Relaxed structures: Sc5Ga2N7

One point defect at a time was put into Sc5Ga2N7: N vacancy (site 4 of 4); Ga vacancy. The perfect cell has 42 atoms. Its lattice was held, and the atoms relaxed.

Sc5Ga2N7 (C2/m), relaxed in r2SCAN:
{"group": "C2/m", "cell": {"a": 9.959, "b": 4.454, "c": 6.929, "beta": 97.22}, "sites": [["Ga", "4i", 0.2176, 0, 0.6424], ["N", "2c", 0, 0, 0.5], ["N", "4i", 0.0706, 0.5, 0.2131], ["N", "4i", 0.1454, 0, 0.9233], ["N", "4i", 0.2174, 0.5, 0.632], ["Sc", "2d", 0, 0.5, 0.5], ["Sc", "4i", 0.0722, 0, 0.2191], ["Sc", "4i", 0.1438, 0.5, 0.9246]]}

Sc5Ga2N7 (C2/m), relaxed in PBEsol:
{"group": "C2/m", "cell": {"a": 9.913, "b": 4.428, "c": 6.899, "beta": 97.22}, "sites": [["Ga", "4i", 0.2171, 0, 0.6428], ["N", "2c", 0, 0, 0.5], ["N", "4i", 0.0697, 0.5, 0.2127], ["N", "4i", 0.145, 0, 0.9253], ["N", "4i", 0.2173, 0.5, 0.6327], ["Sc", "2d", 0, 0.5, 0.5], ["Sc", "4i", 0.0722, 0, 0.2183], ["Sc", "4i", 0.1436, 0.5, 0.9244]]}

Sc5Ga2N7 (C2/m), relaxed in r2SCAN+rVV10:
{"group": "C2/m", "cell": {"a": 9.936, "b": 4.445, "c": 6.918, "beta": 97.26}, "sites": [["Ga", "4i", 0.2174, 0, 0.6424], ["N", "2c", 0, 0, 0.5], ["N", "4i", 0.0708, 0.5, 0.2131], ["N", "4i", 0.1453, 0, 0.9234], ["N", "4i", 0.2174, 0.5, 0.6321], ["Sc", "2d", 0, 0.5, 0.5], ["Sc", "4i", 0.0723, 0, 0.2189], ["Sc", "4i", 0.1438, 0.5, 0.9244]]}

A neutral N vacancy (site 4 of 4) in Sc5Ga2N7 (C2/m), 42-atom cell, relaxed in r2SCAN:
{"group": "P-1", "cell": {"a": 8.237, "b": 8.312, "c": 8.333, "alpha": 85.38, "beta": 68.26, "gamma": 60.46}, "sites": [["Ga", "2i", 0.1237, 0.732, 0.328], ["Ga", "2i", 0.2106, 0.9305, 0.0054], ["Ga", "2i", 0.46, 0.3941, 0.6601], ["N", "2i", 0.0391, 0.0931, 0.8389], ["N", "2i", 0.0955, 0.1889, 0.1682], ["N", "2i", 0.1382, 0.2851, 0.5029], ["N", "2i", 0.198, 0.3807, 0.8287], ["N", "2i", 0.2359, 0.4785, 0.1686], ["N", "2i", 0.2974, 0.5725, 0.4938], ["N", "2i", 0.3312, 0.6713, 0.8366], ["N", "2i", 0.3705, 0.7628, 0.1742], ["N", "2i", 0.4261, 0.8582, 0.4994], ["N", "2i", 0.4734, 0.9529, 0.8358], ["Sc", "1e", 0.5, 0.5, 0], ["Sc", "2i", 0.028, 0.5483, 0.664], ["Sc", "2i", 0.0732, 0.644, 0.0011], ["Sc", "2i", 0.1734, 0.8266, 0.6746], ["Sc", "2i", 0.2656, 0.0237, 0.3303], ["Sc", "2i", 0.3052, 0.1185, 0.6682], ["Sc", "2i", 0.3591, 0.2149, 0.9976], ["Sc", "2i", 0.4056, 0.3129, 0.3315]]}

A neutral N vacancy (site 4 of 4) in Sc5Ga2N7 (C2/m), 42-atom cell, relaxed in PBEsol:
{"group": "P-1", "cell": {"a": 8.198, "b": 8.275, "c": 8.287, "alpha": 85.34, "beta": 68.31, "gamma": 60.41}, "sites": [["Ga", "2i", 0.123, 0.7325, 0.3288], ["Ga", "2i", 0.2108, 0.9318, 0.0054], ["Ga", "2i", 0.4581, 0.3963, 0.6619], ["N", "2i", 0.0399, 0.0927, 0.8388], ["N", "2i", 0.0948, 0.1901, 0.1691], ["N", "2i", 0.1397, 0.2853, 0.5021], ["N", "2i", 0.1963, 0.3803, 0.8298], ["N", "2i", 0.2365, 0.4776, 0.1679], ["N", "2i", 0.296, 0.5731, 0.4942], ["N", "2i", 0.3322, 0.6689, 0.835], ["N", "2i", 0.3708, 0.7633, 0.173], ["N", "2i", 0.4255, 0.8591, 0.5], ["N", "2i", 0.4748, 0.953, 0.8349], ["Sc", "1e", 0.5, 0.5, 0], ["Sc", "2i", 0.0277, 0.5484, 0.6642], ["Sc", "2i", 0.0727, 0.6438, 0.0014], ["Sc", "2i", 0.1737, 0.8263, 0.6742], ["Sc", "2i", 0.2662, 0.0238, 0.3302], ["Sc", "2i", 0.3055, 0.1184, 0.6679], ["Sc", "2i", 0.359, 0.2154, 0.9978], ["Sc", "2i", 0.405, 0.3128, 0.332]]}

A neutral N vacancy (site 4 of 4) in Sc5Ga2N7 (C2/m), 42-atom cell, relaxed in r2SCAN+rVV10:
{"group": "P-1", "cell": {"a": 8.222, "b": 8.294, "c": 8.314, "alpha": 85.41, "beta": 68.29, "gamma": 60.45}, "sites": [["Ga", "2i", 0.1235, 0.7321, 0.3281], ["Ga", "2i", 0.2108, 0.9308, 0.0053], ["Ga", "2i", 0.4593, 0.3951, 0.6608], ["N", "2i", 0.0391, 0.093, 0.8389], ["N", "2i", 0.0956, 0.1888, 0.1681], ["N", "2i", 0.1382, 0.285, 0.5029], ["N", "2i", 0.1977, 0.3807, 0.8289], ["N", "2i", 0.2359, 0.4785, 0.1687], ["N", "2i", 0.2971, 0.5726, 0.4939], ["N", "2i", 0.3315, 0.6706, 0.8361], ["N", "2i", 0.3705, 0.7628, 0.1739], ["N", "2i", 0.4262, 0.8581, 0.4993], ["N", "2i", 0.4735, 0.9528, 0.8357], ["Sc", "1e", 0.5, 0.5, 0], ["Sc", "2i", 0.028, 0.5483, 0.6641], ["Sc", "2i", 0.073, 0.6441, 0.0011], ["Sc", "2i", 0.1732, 0.8268, 0.6741], ["Sc", "2i", 0.2654, 0.0235, 0.3305], ["Sc", "2i", 0.3053, 0.1184, 0.6682], ["Sc", "2i", 0.3591, 0.2151, 0.9977], ["Sc", "2i", 0.4055, 0.3128, 0.3318]]}

A neutral Ga vacancy in Sc5Ga2N7 (C2/m), 42-atom cell, relaxed in r2SCAN:
41
Lattice="0.9332 -4.4542 -6.8659 -4.0461 2.2271 -6.9107 4.9793 6.6813 0.0448" pbc="T T T"
Sc 0.364 2.23 -13.202
Sc -2.581 -2.226 -12.261
Ga -0.685 -0.215 -11.166
N -0.653 2.381 -11.244
N 1.21 -0.018 -10.371
N 1.265 4.459 -10.38
Sc -3.557 -0.004 -10.345
Sc 1.426 2.243 -10.298
N -1.575 0.239 -9.403
N 3.406 1.972 -9.368
Ga -1.438 2.232 -9.332
Sc 0.402 -0.047 -8.385
N 0.465 2.247 -8.361
Sc 0.502 4.463 -8.363
N 0.558 -2.226 -8.283
N 0.461 6.664 -8.331
Sc -2.519 -0.029 -7.436
N -2.523 2.237 -7.432
Sc 2.465 2.251 -7.4
N 2.459 -0.004 -7.345
N 2.386 4.454 -7.223
N -0.568 -0.012 -6.423
Sc -0.545 2.223 -6.412
N 4.417 2.234 -6.394
N -0.561 4.458 -6.39
Sc 4.389 4.454 -6.353
N 1.473 -2.234 -5.357
Sc 1.45 0.013 -5.36
N 1.412 2.219 -5.4
N 1.452 6.698 -5.37
Sc 1.448 4.442 -5.323
N -1.533 2.215 -4.52
Ga 3.415 2.235 -4.361
Ga -1.607 0.182 -4.314
N 3.406 4.324 -4.321
N 0.307 0.015 -3.515
Sc 0.409 2.22 -3.422
N 2.486 2.252 -2.478
Ga 2.633 4.435 -2.382
Sc -0.525 0.039 -1.516
Sc 1.543 2.234 -0.49

A neutral Ga vacancy in Sc5Ga2N7 (C2/m), 42-atom cell, relaxed in PBEsol:
41
Lattice="0.9288 -4.4275 -6.8366 -4.0276 2.2138 -6.8812 4.9564 6.6413 0.0446" pbc="T T T"
Sc 0.364 2.215 -13.146
Sc -2.561 -2.214 -12.205
N -0.643 2.324 -11.207
Ga -0.669 -0.172 -11.138
Sc -3.538 -0.011 -10.298
N 1.24 -0.015 -10.308
Sc 1.421 2.235 -10.251
N 1.256 4.432 -10.334
N -1.567 0.226 -9.353
N 3.393 1.977 -9.317
Ga -1.471 2.225 -9.305
N 0.554 -2.213 -8.251
Sc 0.394 -0.043 -8.346
N 0.471 2.234 -8.319
Sc 0.492 4.436 -8.326
N 0.465 6.623 -8.293
Sc -2.512 -0.028 -7.404
N -2.52 2.224 -7.381
Sc 2.451 2.239 -7.367
N 2.44 -0.007 -7.303
N 2.374 4.428 -7.189
N -0.565 -0.01 -6.391
Sc -0.543 2.21 -6.382
N 4.394 2.22 -6.365
N -0.559 4.43 -6.365
Sc 4.371 4.428 -6.32
N 1.406 2.207 -5.376
N 1.429 6.657 -5.353
N 1.447 -2.22 -5.344
Sc 1.447 0.01 -5.341
Sc 1.443 4.418 -5.303
N -1.519 2.202 -4.498
Ga 3.408 2.22 -4.359
Ga -1.588 0.137 -4.316
N 3.395 4.343 -4.311
N 0.343 0.013 -3.48
Sc 0.4 2.207 -3.411
N 2.474 2.232 -2.473
Ga 2.588 4.408 -2.381
Sc -0.527 0.035 -1.504
Sc 1.531 2.218 -0.49

A neutral Ga vacancy in Sc5Ga2N7 (C2/m), 42-atom cell, relaxed in r2SCAN+rVV10:
41
Lattice="0.9334 -4.4445 -6.8544 -4.0344 2.2223 -6.8974 4.9678 6.6668 0.0429" pbc="T T T"
Sc 0.369 2.225 -13.18
Sc -2.568 -2.222 -12.237
Ga -0.674 -0.203 -11.154
N -0.645 2.365 -11.225
N 1.265 4.449 -10.361
Sc -3.544 -0.006 -10.325
N 1.225 -0.016 -10.346
Sc 1.426 2.24 -10.28
N -1.566 0.234 -9.385
N 3.404 1.975 -9.353
Ga -1.449 2.23 -9.32
Sc 0.4 -0.045 -8.37
N 0.554 -2.221 -8.27
N 0.465 2.242 -8.345
Sc 0.499 4.453 -8.349
N 0.461 6.65 -8.316
Sc -2.512 -0.028 -7.424
N -2.516 2.232 -7.416
Sc 2.461 2.247 -7.389
N 2.454 -0.004 -7.334
N 2.384 4.444 -7.215
N -0.565 -0.011 -6.403
Sc -0.541 2.218 -6.399
N 4.408 2.228 -6.38
N -0.559 4.448 -6.374
Sc 4.382 4.445 -6.342
N 1.47 -2.228 -5.351
Sc 1.451 0.012 -5.352
N 1.417 2.215 -5.389
N 1.45 6.682 -5.363
Sc 1.447 4.434 -5.315
N -1.526 2.21 -4.507
Ga 3.407 2.229 -4.361
Ga -1.596 0.167 -4.317
N 3.401 4.328 -4.315
N 0.324 0.014 -3.501
Sc 0.407 2.215 -3.416
N 2.481 2.245 -2.477
Ga 2.613 4.425 -2.382
Sc -0.527 0.037 -1.513
Sc 1.537 2.228 -0.489
